Relaxed structures: MgAl2

The Mg and Al atoms of MgAl2 were arranged in different patterns on the sites that they share. All patterns used one cell of 6 atoms, and the atoms and the lattice relaxed.

MgAl2 (Fmmm), relaxed in r2SCAN (VASP):
{"group": "Fmmm", "cell": {"a": 4.097, "b": 4.098, "c": 12.688}, "sites": [["Al", "8i", 0, 0, 0.1723], ["Mg", "4b", 0, 0, 0.5]]}

MgAl2 (Fmmm), relaxed in PBE (VASP):
{"group": "Fmmm", "cell": {"a": 4.14, "b": 4.146, "c": 12.799}, "sites": [["Al", "8i", 0, 0, 0.172], ["Mg", "4b", 0, 0, 0.5]]}

MgAl2 (Fmmm), relaxed in PBE+D3(BJ) (CP2K):
{"group": "Fmmm", "cell": {"a": 4.091, "b": 4.096, "c": 12.658}, "sites": [["Al", "8i", 0, 0, 0.1732], ["Mg", "4b", 0, 0, 0.5]]}

MgAl2 (Cmmm), relaxed in r2SCAN (VASP):
{"group": "Cmmm", "cell": {"a": 4.146, "b": 12.456, "c": 4.126}, "sites": [["Al", "2b", 0, 0.5, 0], ["Al", "2d", 0, 0, 0.5], ["Al", "4j", 0, 0.3376, 0.5], ["Mg", "4i", 0, 0.1638, 0]]}
